Relaxed structures: SrCaWO5

In SrCaWO5, every W atom was replaced by Mo or Te. Each began in the structure of SrCaWO5, and the atoms and the lattice relaxed within its symmetry.

SrCaWO5 (P1), relaxed in HSE06 (VASP):
8
Lattice="5.3788 -2.2568 -0.0145 5.3487 2.1772 0.0121 -3.6174 0.0661 5.4833" pbc="T T T"
W 5.394 -1.954 -0.005
O 5.439 -0.174 0.028
O 1.751 -0.005 0.715
Ca 7.701 -0.038 1.396
O -0.737 -0.112 1.672
O 7.711 -0.083 3.75
Sr -0.517 0.1 4.015
O 5.328 0.057 4.857

SrCaMoO5 (P1), relaxed in PBEsol (VASP):
8
Lattice="5.2732 -2.2745 -0.0298 5.2365 2.177 0.0069 -3.5543 0.0839 5.4453" pbc="T T T"
Mo 5.291 -1.959 -0.017
O 5.338 -0.184 0.023
O 1.749 -0.007 0.712
Ca 7.52 -0.048 1.354
O 4.51 2.038 1.667
O 7.535 -0.096 3.698
Sr -0.485 0.125 3.991
O 5.172 0.073 4.804

SrCaMoO5 (P1), relaxed in HSE06 (VASP):
8
Lattice="5.3124 -2.3318 -0.0249 5.2694 2.2182 -0.0026 -3.5814 0.0736 5.4228" pbc="T T T"
Mo 5.328 -1.996 -0.014
O 5.38 -0.243 0.024
O 1.73 -0.004 0.715
Ca 7.565 -0.048 1.339
O -0.732 -0.13 1.638
O 7.588 -0.126 3.696
Sr -0.484 0.113 3.985
O 5.229 0.057 4.764

SrCaTeO5 (P1), relaxed in PBEsol (VASP):
8
Lattice="5.4597 -2.048 0.0706 5.4607 2.0482 0.0751 -3.6063 0.01 5.5897" pbc="T T T"
Te 5.466 -2.033 0.076
O 5.577 0.015 0.113
O 1.795 0.015 0.707
Ca 7.848 0.014 1.593
O -0.748 0.01 1.742
O 7.929 0.025 3.929
Sr -0.506 0.029 4.056
O 5.501 0.027 5.135

SrCaTeO5 (P1), relaxed in HSE06 (VASP):
8
Lattice="5.5442 -2.0132 0.0859 5.5476 2.0208 0.115 -3.6343 0.0416 5.5739" pbc="T T T"
Te 5.551 -2 0.091
O 5.621 0.016 0.119
O 1.775 0.013 0.709
O -0.74 -0.006 1.722
Ca 8.018 0.014 1.653
Sr -0.516 0.077 4.048
O 8.086 0.068 3.998
O 5.668 0.072 5.172
